Relaxed structures: ZnSnSb2

In ZnSnSb2, one Zn atom in 8 was replaced by Hf, Ta or Re. All runs used one cell of 32 atoms, in which the atoms and the lattice relaxed.

Hf substituting for Zn in ZnSnSb2 (I-42d), 1 in 8, relaxed in r2SCAN:
{"group": "I-4", "cell": {"a": 9.001, "c": 25.501}, "sites": [["Hf", "2d", 0, 0.5, 0.75], ["Sb", "8g", 0.0109, 0.7365, 0.1881], ["Sb", "8g", 0.0128, 0.2387, 0.4387], ["Sb", "8g", 0.0145, 0.2354, 0.9382], ["Sb", "8g", 0.0158, 0.7404, 0.6818], ["Sn", "4e", 0, 0, 0.2512], ["Sn", "4f", 0, 0.5, 0.5011], ["Sn", "8g", 0.2449, 0.2488, 0.1232], ["Zn", "2a", 0, 0, 0], ["Zn", "2b", 0, 0, 0.5], ["Zn", "2c", 0, 0.5, 0.25], ["Zn", "8g", 0.2386, 0.7483, 0.1228]]}

Hf substituting for Zn in ZnSnSb2 (I-42d), 1 in 8, relaxed in PBEsol:
{"group": "I-4", "cell": {"a": 8.947, "c": 25.339}, "sites": [["Hf", "2d", 0, 0.5, 0.75], ["Sb", "8g", 0.0122, 0.7355, 0.1881], ["Sb", "8g", 0.0127, 0.2377, 0.4387], ["Sb", "8g", 0.016, 0.2346, 0.9383], ["Sb", "8g", 0.0177, 0.7401, 0.6816], ["Sn", "4e", 0, 0, 0.2512], ["Sn", "4f", 0, 0.5, 0.5011], ["Sn", "8g", 0.2449, 0.2479, 0.1233], ["Zn", "2a", 0, 0, 0], ["Zn", "2b", 0, 0, 0.5], ["Zn", "2c", 0, 0.5, 0.25], ["Zn", "8g", 0.2382, 0.7474, 0.1226]]}

Ta substituting for Zn in ZnSnSb2 (I-42d), 1 in 8, spin-polarized, relaxed in r2SCAN:
{"group": "I-4", "cell": {"a": 8.973, "c": 25.447}, "sites": [["Sb", "8g", 0.0109, 0.7367, 0.1876], ["Sb", "8g", 0.0123, 0.2378, 0.4382], ["Sb", "8g", 0.0135, 0.236, 0.9381], ["Sb", "8g", 0.017, 0.7362, 0.6844], ["Sn", "4e", 0, 0, 0.2504], ["Sn", "4f", 0, 0.5, 0.5005], ["Sn", "8g", 0.248, 0.2487, 0.1241], ["Ta", "2d", 0, 0.5, 0.75], ["Zn", "2a", 0, 0, 0], ["Zn", "2b", 0, 0, 0.5], ["Zn", "2c", 0, 0.5, 0.25], ["Zn", "8g", 0.2414, 0.7491, 0.1232]]}

Ta substituting for Zn in ZnSnSb2 (I-42d), 1 in 8, spin-polarized, relaxed in PBEsol:
{"group": "I-4", "cell": {"a": 8.919, "c": 25.291}, "sites": [["Sb", "8g", 0.0114, 0.7354, 0.1876], ["Sb", "8g", 0.0124, 0.2366, 0.4382], ["Sb", "8g", 0.0148, 0.2352, 0.9382], ["Sb", "8g", 0.0205, 0.7347, 0.6847], ["Sn", "4e", 0, 0, 0.2501], ["Sn", "4f", 0, 0.5, 0.5004], ["Sn", "8g", 0.2478, 0.7506, 0.8757], ["Ta", "2d", 0, 0.5, 0.75], ["Zn", "2a", 0, 0, 0], ["Zn", "2b", 0, 0, 0.5], ["Zn", "2c", 0, 0.5, 0.25], ["Zn", "8g", 0.2402, 0.7484, 0.1228]]}

Re substituting for Zn in ZnSnSb2 (I-42d), 1 in 8, relaxed in r2SCAN:
{"group": "I-4", "cell": {"a": 8.949, "c": 25.292}, "sites": [["Re", "2d", 0, 0.5, 0.75], ["Sb", "8g", 0.0093, 0.7373, 0.1872], ["Sb", "8g", 0.0123, 0.2351, 0.437], ["Sb", "8g", 0.0125, 0.2376, 0.9383], ["Sb", "8g", 0.0219, 0.7263, 0.6887], ["Sn", "4e", 0, 0, 0.2497], ["Sn", "4f", 0, 0.5, 0.0013], ["Sn", "8g", 0.2456, 0.2527, 0.6255], ["Zn", "2a", 0, 0, 0], ["Zn", "2b", 0, 0, 0.5], ["Zn", "2c", 0, 0.5, 0.25], ["Zn", "8g", 0.2422, 0.7514, 0.1237]]}

Re substituting for Zn in ZnSnSb2 (I-42d), 1 in 8, relaxed in PBEsol:
{"group": "I-4", "cell": {"a": 8.905, "c": 25.129}, "sites": [["Re", "2d", 0, 0.5, 0.75], ["Sb", "8g", 0.0096, 0.7362, 0.1872], ["Sb", "8g", 0.0126, 0.2341, 0.437], ["Sb", "8g", 0.0132, 0.2368, 0.9383], ["Sb", "8g", 0.0253, 0.7257, 0.6888], ["Sn", "4e", 0, 0, 0.2497], ["Sn", "4f", 0, 0.5, 0.0013], ["Sn", "8g", 0.244, 0.2531, 0.6259], ["Zn", "2a", 0, 0, 0], ["Zn", "2b", 0, 0, 0.5], ["Zn", "2c", 0, 0.5, 0.25], ["Zn", "8g", 0.2408, 0.7509, 0.1233]]}
